Orthorhombic Cu2TeAs2Se from first principles

This crystal was built from Cu2TeAs2S (Pmn21; itself made from CuAsS by substitution) by replacing S by Se.

Method
PBEsol: plane-wave DFT (GPAW), gave the structure
SevenNet-0: machine-learned potential, relaxed for itself

Computing times, on virtual CPUs of a shared server
Method | k-points | One run
PBEsol (GPAW) | 8×3×5 | 2.5 min on 6 CPUs
LAK (VASP) | 8×3×5 | not given
SevenNet-0 | n/a | under 1 s on 1 CPU
One run is the wall time to compute the 12-atom cell from scratch, at fixed geometry with those k-points, plus any analysis of its bands, orbitals and charges, which differs between methods.

The density of states is a broadened average over interpolated bands, and can be 20% or more from the value at the Fermi level itself.

Structure
data_Cu2TeAs2Se
_symmetry_space_group_name_H-M 'Pmn21'
_symmetry_Int_Tables_number 31
_cell_length_a 4.058
_cell_length_b 11.958
_cell_length_c 5.6
_cell_angle_alpha 90
_cell_angle_beta 90
_cell_angle_gamma 90
loop_
_atom_site_label
_atom_site_fract_x
_atom_site_fract_y
_atom_site_fract_z
Se1 0 0.5799 0.1425
Cu1 0 0.4244 0.4154
Cu2 0 0.9093 0.1067
As1 0 0.2806 0.125
As2 0 0.7559 0.3625
Te1 0 0.0872 0.3478

Properties
Method | Formation energy (eV/atom) | Volume per atom (Å³) | Bulk modulus (GPa) | Density of states within 0.4 eV of E_F (states/eV per atom)
PBEsol | −0.049 | 22.65 | n/a | 0.18
SevenNet-0 | −0.087 | 23.83 | 48 | n/a

It has no band gap in PBEsol. Local-orbital LDA in the program SIESTA disagrees on the formation energy, giving 0.072 eV/atom.

Stability
At 0 K, SevenNet-0 finds no imaginary vibration in a supercell of 48 atoms.